CdMgNi2Al (I-4m2)

CdMgNi2Al was built from CaMgPt2Al (I-4m2) by replacing Ca by Cd, then replacing Pt by Ni.

Method
We optimised the atoms and lattice with plane-wave r2SCAN in our DFT code, keeping the symmetry. For comparison we relaxed it with the hybrid HSE06 (our DFT code) and the machine-learned potential PET-OMat-S.

Computing times, on virtual CPUs of a shared AMD EPYC server
Method | k-points | One run
r2SCAN (our DFT code) | 9×9×9 | 44 s on 1 CPU
r2SCAN (our DFT code, second run) | 9×9×9 | 31 s on 1 CPU
MS-B86bl (VASP) | 9×9×9 | not given
HSE06 (our DFT code) | 7×7×7 | 70 s on 2 CPUs
HISS (our DFT code) | 7×7×7 | 63 s on 2 CPUs
PET-OMat-S | n/a | under 1 s on 1 CPU
PBEsol+DMFT (w2dynamics) | 12×12×12 | not given
One run is the wall time to compute the 5-atom cell from scratch, at fixed geometry with those k-points, plus any analysis of its bands, orbitals and charges, which differs between methods. DMFT's k-points and times are for primitive cells, which can have fewer atoms, and one run covers its bands and all the iterations of its loop.

A machine-learned potential finds that this structure, once disturbed, distorts and gains at least 63 meV per atom. The properties listed below are for a state with no moment on Ni. HSE06 tends to make a metal's bands too wide and its moments too large, so a GGA is often nearer to measurement. The density of states is a broadened average over interpolated bands, and can be 20% or more from the value at the Fermi level itself.

Structure
data_CdMgNi2Al
_symmetry_space_group_name_H-M 'I-4m2'
_symmetry_Int_Tables_number 119
_cell_length_a 3.808
_cell_length_b 3.808
_cell_length_c 10.865
_cell_angle_alpha 90
_cell_angle_beta 90
_cell_angle_gamma 90
loop_
_atom_site_label
_atom_site_fract_x
_atom_site_fract_y
_atom_site_fract_z
Mg1 0 0.5 0.25
Al1 0.5 0 0.25
Cd1 0 0 0
Ni1 0 0 0.3963

Stability
At 0 K, r2SCAN finds no imaginary vibration at the zone centre, though PBEsol in our DFT code finds almost no stiffness against one strain. In r2SCAN it is unstable against its elements.

Properties
Property | r2SCAN | HSE06 | PET-OMat-S
Formation energy (eV/atom) | 0.022 | −0.043 | −0.018
Volume per atom (Å³) | 15.75 | 15.84 | 16.27
Density of states at E_F (states/eV per atom) | 0.25 | 0.21 | n/a
Highest phonon at Γ (cm⁻¹) | 405 | 400 | 380

It has no band gap in r2SCAN, and the states at the Fermi level are mainly Ni d and Al p. It has none in HSE06 or HISS either. Dynamical mean-field theory (PBEsol+DMFT in w2dynamics; U = 8.5 eV and J = 0.93 eV on Ni d) describes the paramagnet at 600 K. Such results depend on U and J. The paramagnet is a Fermi liquid. It has a mass enhancement of 1.1 and no large unscreened d moment.